Relaxed structures: Mg2PBr

The amount of Se in strained Mg2PBr was varied, by putting it in place of one P atom in cells of 36 and 16 atoms. In each cell the atoms and the lattice normal to the strained plane relaxed.

Mg2PBr (Cm), under -3% of biaxial strain in the (11-20) plane (on the ordered crystal's own axes), relaxed in PBE (VASP):
{"group": "Cm", "cell": {"a": 7.197, "b": 4.373, "c": 7.33, "beta": 109.11}, "sites": [["Br", "2a", 0.3815, 0, 0.1263], ["Mg", "2a", 0.0155, 0.5, 0.5713], ["Mg", "2a", 0.4856, 0.5, 0.9479], ["P", "2a", 0.3674, 0.5, 0.6046]]}

Mg2PBr (Cm), under -3% of biaxial strain in the (11-20) plane (on the ordered crystal's own axes), relaxed in PBEsol (GPAW):
{"group": "Cm", "cell": {"a": 7.197, "b": 4.311, "c": 7.33, "beta": 109.11}, "sites": [["Br", "2a", 0.3806, 0, 0.1277], ["Mg", "2a", 0.0168, 0.5, 0.569], ["Mg", "2a", 0.485, 0.5, 0.9482], ["P", "2a", 0.3677, 0.5, 0.6051]]}

Se substituting for P in Mg2PBr (Cm), under -3% of biaxial strain in the (11-20) plane (on the ordered crystal's own axes), 11.1% Se, relaxed in PBE (VASP):
36
Lattice="6.154 3.3968 6.6041 6.154 3.3968 -6.6041 -9.6815 6.8064 0" pbc="T T T"
Br 4.972 4.22 -4.417
Mg -2.037 6.91 -4.374
P 0.234 7.659 -4.411
Mg -0.254 10.043 -4.285
Mg -0.856 3.559 -2.194
P 1.43 4.271 -2.218
Mg 0.868 6.684 -2.202
Mg 8.165 6.686 -2.185
Br -3.58 7.624 -2.167
Br 3.765 7.614 -2.218
Mg -3.192 10.328 -2.19
P -0.928 11.101 -2.18
Mg 2.043 3.422 0
Br -2.387 4.219 0
Br 4.933 4.185 0
Mg -9.533 6.881 0
Mg -1.986 6.914 0
Mg 5.278 6.93 0
Se -7.161 7.659 0
P 0.279 7.676 0
P 7.55 7.669 0
Mg -0.316 10.066 0
Mg 6.999 10.065 0
Br 2.612 11.034 0
Mg -0.856 3.559 2.194
P 1.43 4.271 2.218
Mg 0.868 6.684 2.202
Mg 8.165 6.686 2.185
Br -3.58 7.624 2.167
Br 3.765 7.614 2.218
Mg -3.192 10.328 2.19
P -0.928 11.101 2.18
Mg -0.254 10.043 4.285
Br 4.972 4.22 4.417
Mg -2.037 6.91 4.374
P 0.234 7.659 4.411

Se substituting for P in Mg2PBr (Cm), under -3% of biaxial strain in the (11-20) plane (on the ordered crystal's own axes), 25% Se, relaxed in PBE (VASP):
16
Lattice="-2.3517 6.8021 4.4466 -2.3517 6.8021 -4.4466 -4.9781 -6.7979 0" pbc="T T T"
Mg -8.188 3.519 -2.243
P -5.899 4.254 -2.203
Mg -4.03 -0.149 -2.124
Br -3.581 7.623 -2.134
Mg -4.897 -6.655 0
Mg -2.932 -3.383 0
Mg -6.99 0.107 0
P -4.718 0.897 0
Mg -5.247 3.305 0
Br -2.367 4.218 0
Se -7.169 7.646 0
Br -4.712 11.027 0
Mg -4.03 -0.149 2.124
Br -3.581 7.623 2.134
Mg -8.188 3.519 2.243
P -5.899 4.254 2.203

Se substituting for P in Mg2PBr (Cm), under -3% of biaxial strain in the (11-20) plane (on the ordered crystal's own axes), 25% Se, relaxed in PBEsol (GPAW):
16
Lattice="-2.3517 6.8021 4.3711 -2.3517 6.8021 -4.3711 -4.9781 -6.7979 0" pbc="T T T"
Mg -8.197 3.53 -2.207
P -5.912 4.266 -2.165
Mg -4.02 -0.142 -2.094
Br -3.579 7.63 -2.13
Mg -2.909 -3.384 0
Mg -6.979 0.1 0
P -4.72 0.913 0
Mg -5.233 3.308 0
Br -2.386 4.222 0
Mg -9.574 6.882 0
Se -7.181 7.658 0
Br -4.737 10.992 0
Mg -4.02 -0.142 2.094
Br -3.579 7.63 2.13
Mg -8.197 3.53 2.207
P -5.912 4.266 2.165
